Relaxed structures: CsBH4

Films of CsBH4 were cut with (001) or (110) faces. Each has the bulk's composition, and bare surfaces. Indices refer to the conventional cell of the ordered crystal (F-43m). The in-plane lattice was held at the bulk's, and all atoms relaxed.

CsBH4 (F-43m), relaxed in HSE06 (our DFT code):
{"group": "F-43m", "cell": {"a": 7.382}, "sites": [["B", "4b", 0, 0, 0.5], ["Cs", "4a", 0, 0, 0], ["H", "16e", 0.096, 0.096, 0.404]]}

CsBH4 (F-43m), relaxed in PBEsol (our DFT code):
{"group": "F-43m", "cell": {"a": 7.222}, "sites": [["B", "4b", 0, 0, 0.5], ["Cs", "4a", 0, 0, 0], ["H", "16e", 0.0988, 0.0988, 0.4012]]}

CsBH4 (F-43m), relaxed in rev-vdW-DF2 (VASP):
{"group": "F-43m", "cell": {"a": 7.252}, "sites": [["B", "4b", 0, 0, 0.5], ["Cs", "4a", 0, 0, 0], ["H", "16e", 0.0983, 0.0983, 0.4017]]}

CsBH4 (F-43m), relaxed in r2SCAN+rVV10 (our DFT code):
{"group": "F-43m", "cell": {"a": 7.247}, "sites": [["B", "4b", 0, 0, 0.5], ["Cs", "4a", 0, 0, 0], ["H", "16e", 0.0978, 0.0978, 0.4022]]}

CsBH4 (F-43m), relaxed in LDA (CP2K):
{"group": "F-43m", "cell": {"a": 7.082}, "sites": [["B", "4b", 0, 0, 0.5], ["Cs", "4a", 0, 0, 0], ["H", "16e", 0.0999, 0.0999, 0.4001]]}

The (001) surface of CsBH4 (F-43m), 14.4 Å film, relaxed in HSE06 (our DFT code):
24
Lattice="5.2195 0 0 0 5.2195 0 0 0 25.2604" pbc="T T F"
H 1 0 6.418
H 4.219 0 6.418
B 0 0 7.128
Cs 2.61 2.61 7.136
H 0 1.001 7.843
H 0 4.218 7.843
H 1.607 2.61 10.073
H 3.612 2.61 10.073
Cs 0 0 10.788
B 2.61 2.61 10.781
H 2.61 1.608 11.489
H 2.61 3.612 11.489
H 1.002 0 13.771
H 4.217 0 13.771
B 0 0 14.479
Cs 2.61 2.61 14.472
H 0 1.002 15.187
H 0 4.217 15.187
H 1.608 2.61 17.417
H 3.611 2.61 17.417
Cs 0 0 18.125
B 2.61 2.61 18.132
H 2.61 1.609 18.843
H 2.61 3.61 18.843

The (001) surface of CsBH4 (F-43m), 14.4 Å film, relaxed in PBEsol (our DFT code):
24
Lattice="5.107 0 0 0 5.107 0 0 0 25.2604" pbc="T T F"
H 1.007 0 6.53
H 4.1 0 6.53
B 0 0 7.246
Cs 2.553 2.553 7.244
H 0 1.009 7.965
H 0 4.098 7.965
H 1.544 2.553 10.1
H 3.563 2.553 10.1
Cs 0 0 10.828
B 2.553 2.553 10.813
H 2.553 1.544 11.527
H 2.553 3.563 11.527
H 1.009 0 13.734
H 4.098 0 13.734
B 0 0 14.447
Cs 2.553 2.553 14.433
H 0 1.01 15.16
H 0 4.097 15.16
H 1.545 2.553 17.295
H 3.562 2.553 17.295
Cs 0 0 18.016
B 2.553 2.553 18.015
H 2.553 1.547 18.73
H 2.553 3.56 18.73

The (001) surface of CsBH4 (F-43m), 14.4 Å film, relaxed in r2SCAN (our DFT code):
24
Lattice="5.1877 0 0 0 5.1877 0 0 0 25.2604" pbc="T T F"
H 0.999 0 6.45
H 4.188 0 6.45
B 0 0 7.159
Cs 2.594 2.594 7.162
H 0 1.001 7.873
H 0 4.187 7.873
H 1.592 2.594 10.084
H 3.595 2.594 10.084
Cs 0 0 10.801
B 2.594 2.594 10.791
H 2.594 1.593 11.499
H 2.594 3.595 11.499
H 1.001 0 13.762
H 4.187 0 13.762
B 0 0 14.469
Cs 2.594 2.594 14.46
H 0 1.002 15.177
H 0 4.186 15.177
H 1.593 2.594 17.387
H 3.595 2.594 17.387
Cs 0 0 18.099
B 2.594 2.594 18.101
H 2.594 1.595 18.81
H 2.594 3.593 18.81

The (001) surface of CsBH4 (F-43m), 14.4 Å film, relaxed in rev-vdW-DF2 (VASP):
24
Lattice="5.1278 0 0 0 5.1278 0 0 0 25.2604" pbc="T T F"
H 1.005 0 6.487
H 4.123 0 6.487
B 0 0 7.202
Cs 2.564 2.564 7.201
H 0 1.006 7.92
H 0 4.121 7.92
H 1.556 2.564 10.095
H 3.572 2.564 10.095
Cs 0 0 10.818
B 2.564 2.564 10.807
H 2.564 1.556 11.52
H 2.564 3.571 11.52
H 1.008 0 13.741
H 4.12 0 13.741
Cs 2.564 2.564 14.442
B 0 0 14.453
H 0 1.008 15.165
H 0 4.12 15.165
H 1.557 2.564 17.34
H 3.57 2.564 17.34
Cs 0 0 18.059
B 2.564 2.564 18.059
H 2.564 1.559 18.774
H 2.564 3.569 18.774

The (001) surface of CsBH4 (F-43m), 14.4 Å film, relaxed in r2SCAN+rVV10 (our DFT code):
24
Lattice="5.1247 0 0 0 5.1247 0 0 0 25.2604" pbc="T T F"
H 0.999 0 6.498
H 4.125 0 6.498
B 0 0 7.208
Cs 2.562 2.562 7.21
H 0 1.001 7.922
H 0 4.124 7.922
H 1.56 2.562 10.102
H 3.565 2.562 10.102
Cs 0 0 10.82
B 2.562 2.562 10.81
H 2.562 1.561 11.518
H 2.562 3.564 11.518
H 1.002 0 13.743
H 4.123 0 13.743
Cs 2.562 2.562 14.44
B 0 0 14.451
H 0 1.002 15.159
H 0 4.123 15.159
H 1.561 2.562 17.338
H 3.564 2.562 17.338
Cs 0 0 18.051
B 2.562 2.562 18.053
H 2.562 1.563 18.762
H 2.562 3.562 18.762

The (001) surface of CsBH4 (F-43m), 14.4 Å film, relaxed in LDA (CP2K):
24
Lattice="5.008 0 0 0 5.008 0 0 0 25.2604" pbc="T T F"
H 0.994 0 6.636
H 4.014 0 6.636
Cs 2.504 2.504 7.33
B 0 0 7.351
H 0 1 8.061
H 0 4.008 8.061
H 1.502 2.504 10.139
H 3.506 2.504 10.139
B 2.504 2.504 10.844
Cs 0 0 10.864
H 2.504 1.504 11.551
H 2.504 3.505 11.551
H 1 0 13.709
H 4.008 0 13.709
B 0 0 14.416
Cs 2.504 2.504 14.396
H 0 1.002 15.122
H 0 4.006 15.122
H 1.504 2.504 17.199
H 3.504 2.504 17.199
Cs 0 0 17.93
B 2.504 2.504 17.91
H 2.504 1.51 18.624
H 2.504 3.498 18.624

The (110) surface of CsBH4 (F-43m), 12.8 Å film, relaxed in HSE06 (our DFT code):
30
Lattice="7.3814 0 0 0 5.2195 0 0 0 25.2318" pbc="T T F"
H 0.742 2.61 6.524
H 6.675 1.603 7.472
Cs 3.695 2.61 7.533
B 7.379 2.61 7.497
H 6.675 3.616 7.472
H 0.667 2.61 8.535
H 4.36 0 8.948
Cs 0.003 0 9.962
B 3.686 0 9.976
H 2.977 1 10.002
H 2.977 4.22 10.002
H 4.432 0 10.948
H 0.714 2.61 11.613
H 6.68 1.606 12.616
B 0.007 2.61 12.616
Cs 3.698 2.61 12.616
H 6.68 3.613 12.616
H 0.714 2.61 13.619
H 4.432 0 14.284
H 2.977 1 15.23
H 2.977 4.22 15.23
Cs 0.003 0 15.27
B 3.686 0 15.256
H 4.36 0 16.284
H 0.667 2.61 16.696
Cs 3.695 2.61 17.699
B 7.379 2.61 17.734
H 6.675 1.603 17.76
H 6.675 3.616 17.76
H 0.742 2.61 18.708

The (110) surface of CsBH4 (F-43m), 12.8 Å film, relaxed in PBEsol (our DFT code):
30
Lattice="7.2223 0 0 0 5.107 0 0 0 25.2318" pbc="T T F"
H 0.739 2.553 6.609
H 6.514 1.539 7.575
B 0 2.553 7.595
Cs 3.619 2.553 7.621
H 6.514 3.568 7.575
H 0.682 2.553 8.635
H 4.299 0 9.006
Cs 0.002 0 10.024
B 3.606 0 10.031
H 2.891 1.007 10.049
H 2.891 4.1 10.049
H 4.345 0 11.019
H 0.716 2.553 11.605
H 6.513 1.543 12.616
B 0.004 2.553 12.616
Cs 3.614 2.553 12.616
H 6.513 3.564 12.616
H 0.716 2.553 13.626
H 4.345 0 14.213
Cs 0.002 0 15.208
B 3.606 0 15.2
H 2.891 1.007 15.183
H 2.891 4.1 15.183
H 4.299 0 16.226
H 0.682 2.553 16.597
B 0 2.553 17.636
Cs 3.619 2.553 17.611
H 6.514 1.539 17.657
H 6.514 3.568 17.657
H 0.739 2.553 18.623

The (110) surface of CsBH4 (F-43m), 12.8 Å film, relaxed in r2SCAN (our DFT code):
30
Lattice="7.3365 0 0 0 5.1877 0 0 0 25.2318" pbc="T T F"
H 0.725 2.594 6.534
H 6.629 1.589 7.505
Cs 3.674 2.594 7.544
B 7.334 2.594 7.518
H 6.629 3.599 7.505
H 0.683 2.594 8.544
H 4.35 0 8.983
Cs 0.004 0 9.991
B 3.665 0 10.002
H 2.957 0.999 10.019
H 2.957 4.189 10.019
H 4.399 0 10.981
H 0.711 2.594 11.614
H 6.633 1.592 12.616
B 0.004 2.594 12.616
Cs 3.673 2.594 12.616
H 6.633 3.596 12.616
H 0.711 2.594 13.618
H 4.399 0 14.251
Cs 0.004 0 15.24
B 3.665 0 15.23
H 2.957 0.999 15.213
H 2.957 4.189 15.213
H 4.35 0 16.249
H 0.683 2.594 16.688
H 6.629 1.589 17.727
Cs 3.674 2.594 17.687
B 7.334 2.594 17.714
H 6.629 3.599 17.727
H 0.725 2.594 18.698

The (110) surface of CsBH4 (F-43m), 12.8 Å film, relaxed in rev-vdW-DF2 (VASP):
30
Lattice="7.2518 0 0 0 5.1278 0 0 0 25.2318" pbc="T T F"
H 0.738 2.564 6.528
H 6.544 1.551 7.497
B 0 2.564 7.515
Cs 3.629 2.564 7.548
H 6.544 3.577 7.497
H 0.685 2.564 8.552
H 4.305 0 8.986
Cs 0 0 10.002
B 3.62 0 10.015
H 2.908 1.006 10.036
H 2.908 4.122 10.036
H 4.365 0 10.997
H 0.717 2.564 11.607
H 6.545 1.554 12.616
B 0.004 2.564 12.616
Cs 3.63 2.564 12.616
H 6.545 3.573 12.616
H 0.717 2.564 13.624
H 4.365 0 14.234
Cs 0 0 15.23
B 3.62 0 15.216
H 2.908 1.006 15.196
H 2.908 4.122 15.196
H 4.305 0 16.246
H 0.685 2.564 16.68
H 6.544 1.551 17.734
B 0 2.564 17.716
Cs 3.629 2.564 17.683
H 6.544 3.577 17.734
H 0.738 2.564 18.704

The (110) surface of CsBH4 (F-43m), 12.8 Å film, relaxed in r2SCAN+rVV10 (our DFT code):
30
Lattice="7.2474 0 0 0 5.1247 0 0 0 25.2318" pbc="T T F"
H 0.719 2.562 6.556
H 6.541 1.556 7.536
B 7.245 2.562 7.546
H 6.541 3.569 7.536
Cs 3.628 2.562 7.572
H 0.689 2.562 8.568
H 4.312 0 9.014
Cs 0.002 0 10.019
B 3.621 0 10.03
H 2.912 1 10.044
H 2.912 4.125 10.044
H 4.351 0 11.013
H 0.711 2.562 11.613
H 6.543 1.559 12.616
B 0.004 2.562 12.616
Cs 3.627 2.562 12.616
H 6.543 3.565 12.616
H 0.711 2.562 13.618
H 4.351 0 14.218
Cs 0.002 0 15.213
B 3.621 0 15.202
H 2.912 1 15.188
H 2.912 4.125 15.188
H 4.312 0 16.217
H 0.689 2.562 16.663
H 6.541 1.556 17.695
Cs 3.628 2.562 17.66
B 7.245 2.562 17.686
H 6.541 3.569 17.695
H 0.719 2.562 18.675

The (110) surface of CsBH4 (F-43m), 12.8 Å film, relaxed in LDA (CP2K):
30
Lattice="7.0824 0 0 0 5.008 0 0 0 25.2318" pbc="T T F"
H 0.721 2.504 6.694
H 6.384 1.495 7.655
Cs 3.547 2.504 7.686
B 7.082 2.504 7.683
H 6.384 3.513 7.655
H 0.68 2.504 8.707
H 4.239 0 9.08
B 3.537 0 10.084
Cs 7.08 0 10.088
H 2.826 0.997 10.096
H 2.826 4.011 10.096
H 4.258 0 11.073
H 0.71 2.504 11.614
H 6.381 1.502 12.616
B 0.005 2.504 12.616
Cs 3.545 2.504 12.616
H 6.381 3.506 12.616
H 0.71 2.504 13.618
H 4.258 0 14.159
B 3.537 0 15.148
Cs 7.08 0 15.143
H 2.826 0.997 15.136
H 2.826 4.011 15.136
H 4.239 0 16.152
H 0.68 2.504 16.525
Cs 3.547 2.504 17.546
B 7.082 2.504 17.549
H 6.384 1.495 17.577
H 6.384 3.513 17.577
H 0.721 2.504 18.538
